Tetragonal Ca2InGaN2 from first principles

The starting structure is a calculated one from the Open Quantum Materials Database.

Method
Structure relaxed by r2SCAN in the program VASP. Also run on that structure: RPA@r2SCAN (VASP). Relaxed separately: PBEsol (VASP) and the machine-learned potential SevenNet-0.

Computing times, on virtual CPUs of a shared AMD EPYC server
Method | k-points | One run
r2SCAN (VASP) | 10×10×5 | not given
PBEsol (VASP) | 10×10×5 | not given
SCAN (GPAW) | 10×10×5 | 3.7 min on 8 CPUs
HSE06 (VASP) | 8×8×4 | not given
RPA@r2SCAN (VASP) | n/a | not given
SevenNet-0 | n/a | under 1 s on 1 CPU
One run is the wall time to compute the 6-atom cell from scratch, at fixed geometry with those k-points, plus any analysis of its bands, orbitals and charges, which differs between methods. HSE06 (VASP) takes its exact exchange from every second k-point along each axis. The RPA's time for a cell covers about twenty starts of its program, on the primitive cell and several k-meshes, which count as one run.

The RPA's numerical error is about 5 meV per atom in a crystal with a clear gap and 15 in one without, or at times three times that, so it doesn't resolve smaller differences. Optical values are for the mean permittivity over polarisations, from direct transitions, broadened by 0.1 eV or more, and lack excitons, local fields and phonons. They have a k-mesh of their own (24×24×12), which can leave them a few per cent off. Free electrons have Gaussian fillings of 0.2 eV here, and an assumed damping of 0.1 eV. In tests on known metals, the reflectance of orange or red light was typically 5 points off, but up to 30 in coloured ones such as copper and gold. In tests on known crystals, the index and extinction at 193 nm were typically 0.1 off, and at times 0.6. The density of states is a broadened average over interpolated bands, and can be 20% or more from the value at the Fermi level itself.

Structure
The crystal is tetragonal (P4mm). Its primitive cell in POSCAR format:
Ca2InGaN2
1.0
3.6186 0 0
0 3.6186 0
0 0 7.8486
N Ca Ga In
2 2 1 1
Direct
0 0 0.3017
0.5 0.5 0.9747
0 0 0.9994
0.5 0.5 0.2817
0.5 0.5 0.74
0 0 0.5666

Properties
Property | Method and value
Formation energy (eV/atom) | r2SCAN gives −0.791, PBEsol gives −0.726, RPA@r2SCAN gives −0.684, SevenNet-0 gives −0.611
Volume per atom (Å³) | r2SCAN gives 17.13, PBEsol gives 16.71, SevenNet-0 gives 17.51
Reflectance at 589 nm (%) | r2SCAN gives 23.2, PBEsol gives 29.8
Refractive index at 589 nm | r2SCAN gives 2.11, PBEsol gives 2.38
Extinction coefficient at 193 nm | r2SCAN gives 1.64, PBEsol gives 1.52
Bulk modulus (GPa) | SevenNet-0 gives 63
Density of states at E_F (states/eV per atom) | r2SCAN gives 0.13, PBEsol gives 0.14

It has no band gap in r2SCAN. It has none in HSE06 either.

Stability
At 0 K, SevenNet-0 finds no imaginary vibration in a supercell of 24 atoms.